Crystal record: HfWSiC (Pmmm)

HfWSiC was built from HfTiSiGe (Pmm2; itself made from TiSi by substitution) by replacing Ti by W, then replacing Ge by C.

Method
The DFT code relaxed the cell in PBE, with the DFT code's soft PAW datasets, plane waves to 420 eV, Gaussian smearing of 0.1 eV. A copy was also relaxed with the machine-learned potential PET-OMAD-S.

Computing times, on virtual CPUs of a shared Intel Xeon (Granite Rapids) server
Method | k-points | One run
PBE | 10×9×7 | 24 s on 1 CPU
r2SCAN | 10×9×7 | 67 s on 1 CPU
PET-OMAD-S | n/a | under 1 s on 1 CPU
One run is the wall time to compute the 4-atom cell from scratch, at fixed geometry with those k-points, plus any analysis of its bands, orbitals and charges, which differs between methods.

The cell's proportions changed by 24% as it relaxed. A machine-learned potential finds that this structure, once disturbed, distorts and gains at least 252 meV per atom. The density of states is a broadened average over interpolated bands, and can be 20% or more from the value at the Fermi level itself. The formation energy's elemental references include diamond-cubic C.

Structure
data_HfWSiC
_symmetry_space_group_name_H-M 'Pmmm'
_symmetry_Int_Tables_number 47
_cell_length_a 3.342
_cell_length_b 3.472
_cell_length_c 5.004
_cell_angle_alpha 90
_cell_angle_beta 90
_cell_angle_gamma 90
loop_
_atom_site_label
_atom_site_fract_x
_atom_site_fract_y
_atom_site_fract_z
Si1 0 0.5 0.5
W1 0.5 0 0.5
C1 0.5 0.5 0
Hf1 0 0 0

Properties
Property | Method and value
Formation energy (eV/atom) | PBE gives 0.369, PET-OMAD-S gives 0.290
Volume per atom (Å³) | PBE gives 14.52, PET-OMAD-S gives 14.06
Bulk modulus (GPa) | PBE gives 175, PET-OMAD-S gives 194
Density of states at E_F (states/eV per atom) | PBE gives 0.56
Shear modulus (GPa) | PBE gives 64, PET-OMAD-S gives 86
Debye temperature from elasticity (K) | PBE gives 324, PET-OMAD-S gives 371
Highest phonon at Γ (cm⁻¹) | PBE gives 480, PET-OMAD-S gives 483

It has no band gap in PBE, and the states at the Fermi level are mainly W d and Hf d.

Stability
At 0 K, PBE finds it unstable, with imaginary vibration at the zone centre (down to 202i cm⁻¹). In PBE it is unstable against its elements.